La3Ni2Au (P4/mmm)

La3Ni2Au was modelled from Y3Ni2Cu (P4/mmm) by replacing Cu by Au, then replacing Y by La.

PBEsol: plane-wave DFT (our DFT code), gave the structure
HSE06: hybrid DFT (our DFT code), relaxed for itself
MACE-MPA-0: machine-learned potential, relaxed for itself

Computing times, on virtual CPUs of a shared AMD EPYC server
Method | k-points | One run
PBEsol (our DFT code) | 11×11×4 | 33 s on 1 CPU
r2SCAN (VASP) | 11×11×4 | not given
HISS (our DFT code) | 9×9×3 | 47 s on 4 CPUs
HSE06 (our DFT code) | 9×9×3 | 46 s on 4 CPUs
MACE-MPA-0 | n/a | under 1 s on 1 CPU
One run is the wall time to compute the 6-atom cell from scratch, at fixed geometry with those k-points, plus any analysis of its bands, orbitals and charges, which differs between methods.

A machine-learned potential finds that this structure, once disturbed, distorts and gains at least 75 meV per atom. The properties listed below are for a state with no moment on Ni. HSE06 tends to make a metal's bands too wide and its moments too large, so a GGA is often nearer to measurement. The density of states is a broadened average over interpolated bands, and can be 20% or more from the value at the Fermi level itself.

The crystal is tetragonal (P4/mmm). Its primitive cell in fractional coordinates:
a, b, c = 3.546, 3.546, 10.774 Å; α, β, γ = 90°, 90°, 90°
Ni 0.5 0.5 0.1588
Ni 0.5 0.5 0.8412
Au 0.5 0.5 0.5
La 0 0 0
La 0 0 0.3152
La 0 0 0.6848

At 0 K, PBEsol finds no imaginary vibration at the zone centre, though the hybrid HISS in our DFT code finds a vibration that is very soft or unstable.

Property | Method and value
Formation energy (eV/atom) | PBEsol gives −0.360, HSE06 gives −0.383, MACE-MPA-0 gives −0.419
Volume per atom (Å³) | PBEsol gives 22.58, HSE06 gives 23.75, MACE-MPA-0 gives 24.02
Bulk modulus (GPa) | PBEsol gives 71, HSE06 gives 66, MACE-MPA-0 gives 56
Density of states at E_F (states/eV per atom) | PBEsol gives 0.99, HSE06 gives 0.73
Shear modulus (GPa) | PBEsol gives 13, HSE06 gives 16, MACE-MPA-0 gives 9

It has no band gap in PBEsol. It has none in HISS or HSE06 either. Local-orbital PBEsol in the program SIESTA disagrees on the formation energy, giving −0.205 eV/atom. LDA in the program GPAW has no result, as it didn't converge within the allowed steps.